Relaxed structures: WRu2Ga

Films of WRu2Ga with (110) faces were cut to different thicknesses. Each has the bulk's composition, and bare surfaces. The in-plane lattice was held at the bulk's, and all atoms relaxed.

WRu2Ga (P4/mmm), relaxed in r2SCAN+SOC:
{"group": "P4/mmm", "cell": {"a": 2.985, "c": 6.315}, "sites": [["Ga", "1d", 0.5, 0.5, 0.5], ["Ru", "2g", 0, 0, 0.2609], ["W", "1c", 0.5, 0.5, 0]]}

The (110) surface of WRu2Ga (P4/mmm), 4.2 Å film, relaxed in r2SCAN:
8
Lattice="6.3107 0 0 0 4.2216 0 0 0 15.0993" pbc="T T F"
Ga 3.155 0 6.315
W 0 0 6.531
Ru 1.524 2.111 6.582
Ru 4.787 2.111 6.582
Ru 1.524 0 8.517
Ru 4.787 0 8.517
W 0 2.111 8.568
Ga 3.155 2.111 8.784

The (110) surface of WRu2Ga (P4/mmm), 4.2 Å film, relaxed in PBEsol:
8
Lattice="6.3099 0 0 0 4.1986 0 0 0 15.0993" pbc="T T F"
Ga 3.155 0 6.313
W 0 0 6.543
Ru 1.532 2.099 6.588
Ru 4.777 2.099 6.588
Ru 1.532 0 8.511
Ru 4.777 0 8.511
W 0 2.099 8.556
Ga 3.155 2.099 8.787

The (110) surface of WRu2Ga (P4/mmm), 4.2 Å film, relaxed in r2SCAN+SOC:
8
Lattice="6.3151 0 0 0 4.221 0 0 0 15.0993" pbc="T T F"
Ga 3.158 0 6.314
W 0 0 6.528
Ru 1.524 2.11 6.582
Ru 4.791 2.11 6.582
Ru 1.524 0 8.517
Ru 4.791 0 8.517
W 0 2.11 8.571
Ga 3.158 2.11 8.786

The (110) surface of WRu2Ga (P4/mmm), 6.3 Å film, relaxed in r2SCAN:
12
Lattice="6.3107 0 0 0 4.2216 0 0 0 17.1987" pbc="T T F"
Ga 3.155 0 6.147
Ru 1.612 2.111 6.561
Ru 4.699 2.111 6.561
W 0 0 6.74
Ru 1.725 0 8.599
Ru 4.586 0 8.599
W 0 2.111 8.599
Ga 3.155 2.111 8.599
W 0 0 10.459
Ru 1.612 2.111 10.637
Ru 4.699 2.111 10.637
Ga 3.155 0 11.052

The (110) surface of WRu2Ga (P4/mmm), 6.3 Å film, relaxed in PBEsol:
12
Lattice="6.3099 0 0 0 4.1986 0 0 0 17.1987" pbc="T T F"
Ga 3.155 0 6.157
Ru 1.616 2.099 6.574
Ru 4.694 2.099 6.574
W 0 0 6.751
Ru 1.728 0 8.599
Ru 4.582 0 8.599
W 0 2.099 8.599
Ga 3.155 2.099 8.599
W 0 0 10.448
Ru 1.616 2.099 10.625
Ru 4.694 2.099 10.625
Ga 3.155 0 11.041

The (110) surface of WRu2Ga (P4/mmm), 6.3 Å film, relaxed in r2SCAN+SOC:
12
Lattice="6.3151 0 0 0 4.221 0 0 0 17.1987" pbc="T T F"
Ga 3.158 0 6.148
Ru 1.61 2.11 6.562
Ru 4.705 2.11 6.562
W 0 0 6.73
Ru 1.722 0 8.599
Ru 4.593 0 8.599
W 0 2.11 8.599
Ga 3.158 2.11 8.599
W 0 0 10.469
Ru 1.61 2.11 10.636
Ru 4.705 2.11 10.636
Ga 3.158 0 11.051

The (110) surface of WRu2Ga (P4/mmm), 8.4 Å film, relaxed in r2SCAN:
16
Lattice="6.3107 0 0 0 4.2216 0 0 0 19.298" pbc="T T F"
Ga 3.155 0 6.151
Ru 1.577 2.111 6.542
Ru 4.734 2.111 6.542
W 0 0 6.717
Ga 3.155 2.111 8.506
Ru 1.705 0 8.585
Ru 4.606 0 8.585
W 0 2.111 8.686
W 0 0 10.612
Ru 1.705 2.111 10.713
Ru 4.606 2.111 10.713
Ga 3.155 0 10.792
W 0 2.111 12.581
Ru 1.577 0 12.756
Ru 4.734 0 12.756
Ga 3.155 2.111 13.147

The (110) surface of WRu2Ga (P4/mmm), 8.4 Å film, relaxed in PBEsol:
16
Lattice="6.3099 0 0 0 4.1986 0 0 0 19.298" pbc="T T F"
Ga 3.155 0 6.164
Ru 1.578 2.099 6.558
Ru 4.732 2.099 6.558
W 0 0 6.742
Ga 3.155 2.099 8.513
Ru 1.71 0 8.593
Ru 4.6 0 8.593
W 0 2.099 8.695
W 0 0 10.603
Ru 1.71 2.099 10.705
Ru 4.6 2.099 10.705
Ga 3.155 0 10.785
W 0 2.099 12.556
Ru 1.578 0 12.74
Ru 4.732 0 12.74
Ga 3.155 2.099 13.134

The (110) surface of WRu2Ga (P4/mmm), 8.4 Å film, relaxed in r2SCAN+SOC:
16
Lattice="6.3151 0 0 0 4.221 0 0 0 19.298" pbc="T T F"
Ga 3.158 0 6.151
Ru 1.577 2.11 6.543
Ru 4.738 2.11 6.543
W 0 0 6.713
Ga 3.158 2.11 8.507
Ru 1.704 0 8.585
Ru 4.611 0 8.585
W 0 2.11 8.685
W 0 0 10.613
Ru 1.704 2.11 10.713
Ru 4.611 2.11 10.713
Ga 3.158 0 10.791
W 0 2.11 12.585
Ru 1.577 0 12.755
Ru 4.738 0 12.755
Ga 3.158 2.11 13.147
